Relaxed structures: SrNiAuZn2

In SrNiAuZn2, every Au atom was replaced by Cu, Ge, Ag or Pt. Each began in the structure of SrNiAuZn2, and the atoms and the lattice relaxed within its symmetry.

SrNiAuZn2 (Cmcm), relaxed in vdW-DF3-opt1 (Quantum ESPRESSO):
{"group": "Cmcm", "cell": {"a": 6.058, "b": 10.521, "c": 5.951}, "sites": [["Au", "4c", 0, 0.3706, 0.25], ["Ni", "4c", 0, 0.1308, 0.25], ["Sr", "4c", 0, 0.2585, 0.75], ["Zn", "8e", 0.2184, 0, 0]]}

SrNiAuZn2 (Cmcm), relaxed in HSE06 (our DFT code):
{"group": "Cmcm", "cell": {"a": 6.171, "b": 10.642, "c": 6.059}, "sites": [["Au", "4c", 0, 0.1295, 0.25], ["Ni", "4c", 0, 0.3714, 0.25], ["Sr", "4c", 0, 0.2422, 0.75], ["Zn", "8e", 0.2202, 0.5, 0]]}

SrNiAuZn2 (Cmcm), relaxed in LDA (SIESTA):
{"group": "Cmcm", "cell": {"a": 6.192, "b": 10.109, "c": 5.77}, "sites": [["Au", "4c", 0, 0.1169, 0.25], ["Ni", "4c", 0, 0.3624, 0.25], ["Sr", "4c", 0, 0.2388, 0.75], ["Zn", "8e", 0.2078, 0.5, 0]]}

SrCuNiZn2 (Cmcm), relaxed in PBEsol (our DFT code):
{"group": "Cmcm", "cell": {"a": 5.914, "b": 10.158, "c": 5.852}, "sites": [["Cu", "4c", 0, 0.1273, 0.25], ["Ni", "4c", 0, 0.3644, 0.25], ["Sr", "4c", 0, 0.2441, 0.75], ["Zn", "8e", 0.2335, 0.5, 0]]}

SrCuNiZn2 (Cmcm), relaxed in r2SCAN+rVV10 (our DFT code):
{"group": "Cmcm", "cell": {"a": 5.966, "b": 10.108, "c": 5.884}, "sites": [["Cu", "4c", 0, 0.1249, 0.25], ["Ni", "4c", 0, 0.3649, 0.25], ["Sr", "4c", 0, 0.2433, 0.75], ["Zn", "8e", 0.2316, 0.5, 0]]}

SrCuNiZn2 (Cmcm), relaxed in HSE06 (our DFT code):
{"group": "Cmcm", "cell": {"a": 6.037, "b": 10.342, "c": 6.011}, "sites": [["Cu", "4c", 0, 0.1289, 0.25], ["Ni", "4c", 0, 0.369, 0.25], ["Sr", "4c", 0, 0.2439, 0.75], ["Zn", "8e", 0.2326, 0.5, 0]]}

SrCuNiZn2 (Cmcm), relaxed in LDA (SIESTA):
{"group": "Cmcm", "cell": {"a": 5.769, "b": 10.078, "c": 5.724}, "sites": [["Cu", "4c", 0, 0.3687, 0.25], ["Ni", "4c", 0, 0.1337, 0.25], ["Sr", "4c", 0, 0.2537, 0.75], ["Zn", "8e", 0.2393, 0, 0]]}

SrNiGeZn2 (Cmcm), relaxed in PBEsol (our DFT code):
{"group": "Cmcm", "cell": {"a": 6.113, "b": 9.874, "c": 6.064}, "sites": [["Ge", "4c", 0, 0.1453, 0.25], ["Ni", "4c", 0, 0.3773, 0.25], ["Sr", "4c", 0, 0.2514, 0.75], ["Zn", "8e", 0.2397, 0.5, 0]]}

SrNiGeZn2 (Cmcm), relaxed in r2SCAN+rVV10 (our DFT code):
{"group": "Cmcm", "cell": {"a": 6.12, "b": 9.919, "c": 6.088}, "sites": [["Ge", "4c", 0, 0.3563, 0.25], ["Ni", "4c", 0, 0.1245, 0.25], ["Sr", "4c", 0, 0.2499, 0.75], ["Zn", "8e", 0.2364, 0, 0]]}

SrNiGeZn2 (Cmcm), relaxed in HSE06 (our DFT code):
{"group": "Cmcm", "cell": {"a": 6.173, "b": 10.064, "c": 6.166}, "sites": [["Ge", "4c", 0, 0.1462, 0.25], ["Ni", "4c", 0, 0.3753, 0.25], ["Sr", "4c", 0, 0.2518, 0.75], ["Zn", "8e", 0.2383, 0.5, 0]]}

SrNiGeZn2 (Cmcm), relaxed in LDA (SIESTA):
{"group": "Cmcm", "cell": {"a": 5.967, "b": 9.94, "c": 5.918}, "sites": [["Ge", "4c", 0, 0.1419, 0.25], ["Ni", "4c", 0, 0.3718, 0.25], ["Sr", "4c", 0, 0.2491, 0.75], ["Zn", "8e", 0.2319, 0.5, 0]]}

SrNiAgZn2 (Cmcm), relaxed in PBEsol (our DFT code):
{"group": "Cmcm", "cell": {"a": 6.235, "b": 10.241, "c": 5.992}, "sites": [["Ag", "4c", 0, 0.1163, 0.25], ["Ni", "4c", 0, 0.3665, 0.25], ["Sr", "4c", 0, 0.2376, 0.75], ["Zn", "8e", 0.2096, 0.5, 0]]}

SrNiAgZn2 (Cmcm), relaxed in r2SCAN+rVV10 (our DFT code):
{"group": "Cmcm", "cell": {"a": 6.251, "b": 10.232, "c": 6.043}, "sites": [["Ag", "4c", 0, 0.1172, 0.25], ["Ni", "4c", 0, 0.3694, 0.25], ["Sr", "4c", 0, 0.2376, 0.75], ["Zn", "8e", 0.2098, 0.5, 0]]}

SrNiAgZn2 (Cmcm), relaxed in HSE06 (our DFT code):
{"group": "Cmcm", "cell": {"a": 6.324, "b": 10.414, "c": 6.182}, "sites": [["Ag", "4c", 0, 0.1205, 0.25], ["Ni", "4c", 0, 0.3728, 0.25], ["Sr", "4c", 0, 0.2379, 0.75], ["Zn", "8e", 0.2115, 0.5, 0]]}

SrNiAgZn2 (Cmcm), relaxed in LDA (SIESTA):
{"group": "Cmcm", "cell": {"a": 6.286, "b": 10.043, "c": 5.756}, "sites": [["Ag", "4c", 0, 0.1096, 0.25], ["Ni", "4c", 0, 0.3618, 0.25], ["Sr", "4c", 0, 0.2376, 0.75], ["Zn", "8e", 0.2046, 0.5, 0]]}

SrNiPtZn2 (Cmcm), relaxed in PBEsol (our DFT code):
{"group": "Cmcm", "cell": {"a": 5.902, "b": 10.431, "c": 5.882}, "sites": [["Ni", "4c", 0, 0.1316, 0.25], ["Pt", "4c", 0, 0.3658, 0.25], ["Sr", "4c", 0, 0.2538, 0.75], ["Zn", "8e", 0.2335, 0, 0]]}

SrNiPtZn2 (Cmcm), relaxed in AM05 (VASP):
{"group": "Cmcm", "cell": {"a": 5.912, "b": 10.447, "c": 5.893}, "sites": [["Ni", "4c", 0, 0.132, 0.25], ["Pt", "4c", 0, 0.366, 0.25], ["Sr", "4c", 0, 0.2537, 0.75], ["Zn", "8e", 0.2337, 0, 0]]}

SrNiPtZn2 (Cmcm), relaxed in vdW-DF3-opt1 (Quantum ESPRESSO):
{"group": "Cmcm", "cell": {"a": 5.905, "b": 10.443, "c": 5.883}, "sites": [["Ni", "4c", 0, 0.1308, 0.25], ["Pt", "4c", 0, 0.3652, 0.25], ["Sr", "4c", 0, 0.2539, 0.75], ["Zn", "8e", 0.2333, 0, 0]]}

SrNiPtZn2 (Cmcm), relaxed in r2SCAN+rVV10 (our DFT code):
{"group": "Cmcm", "cell": {"a": 5.927, "b": 10.413, "c": 5.905}, "sites": [["Ni", "4c", 0, 0.1305, 0.25], ["Pt", "4c", 0, 0.366, 0.25], ["Sr", "4c", 0, 0.2539, 0.75], ["Zn", "8e", 0.2333, 0, 0]]}

SrNiPtZn2 (Cmcm), relaxed in HSE06 (our DFT code):
{"group": "Cmcm", "cell": {"a": 5.963, "b": 10.633, "c": 5.957}, "sites": [["Ni", "4c", 0, 0.1285, 0.25], ["Pt", "4c", 0, 0.3642, 0.25], ["Sr", "4c", 0, 0.2518, 0.75], ["Zn", "8e", 0.2386, 0, 0]]}

SrNiPtZn2 (Cmcm), relaxed in LDA (SIESTA):
{"group": "Cmcm", "cell": {"a": 5.837, "b": 10.269, "c": 5.788}, "sites": [["Ni", "4c", 0, 0.1307, 0.25], ["Pt", "4c", 0, 0.3658, 0.25], ["Sr", "4c", 0, 0.2537, 0.75], ["Zn", "8e", 0.2322, 0, 0]]}

SrCuNiZn2 (Cmcm), held on the lattice of SrNiAuZn2, relaxed in r2SCAN (our DFT code):
{"group": "Cmcm", "cell": {"a": 6.13, "b": 10.512, "c": 6.006}, "sites": [["Cu", "4c", 0, 0.3732, 0.25], ["Ni", "4c", 0, 0.1321, 0.25], ["Sr", "4c", 0, 0.2574, 0.75], ["Zn", "8e", 0.2297, 0, 0]]}

SrCuNiZn2 (Cmcm), held on the lattice of SrNiAuZn2, relaxed in PBEsol (our DFT code):
{"group": "Cmcm", "cell": {"a": 6.076, "b": 10.49, "c": 5.929}, "sites": [["Cu", "4c", 0, 0.1284, 0.25], ["Ni", "4c", 0, 0.3662, 0.25], ["Sr", "4c", 0, 0.2436, 0.75], ["Zn", "8e", 0.2315, 0.5, 0]]}

SrCuNiZn2 (Cmcm), held on the lattice of SrNiAuZn2, relaxed in r2SCAN+rVV10 (our DFT code):
{"group": "Cmcm", "cell": {"a": 6.099, "b": 10.469, "c": 5.962}, "sites": [["Cu", "4c", 0, 0.3733, 0.25], ["Ni", "4c", 0, 0.133, 0.25], ["Sr", "4c", 0, 0.257, 0.75], ["Zn", "8e", 0.2303, 0, 0]]}

SrCuNiZn2 (Cmcm), held on the lattice of SrNiAuZn2, relaxed in HSE06 (our DFT code):
{"group": "Cmcm", "cell": {"a": 6.171, "b": 10.64, "c": 6.06}, "sites": [["Cu", "4c", 0, 0.1298, 0.25], ["Ni", "4c", 0, 0.3703, 0.25], ["Sr", "4c", 0, 0.2434, 0.75], ["Zn", "8e", 0.2301, 0.5, 0]]}

SrCuNiZn2 (Cmcm), held on the lattice of SrNiAuZn2, relaxed in LDA (SIESTA):
{"group": "Cmcm", "cell": {"a": 6.196, "b": 10.106, "c": 5.768}, "sites": [["Cu", "4c", 0, 0.1183, 0.25], ["Ni", "4c", 0, 0.362, 0.25], ["Sr", "4c", 0, 0.2409, 0.75], ["Zn", "8e", 0.2235, 0.5, 0]]}
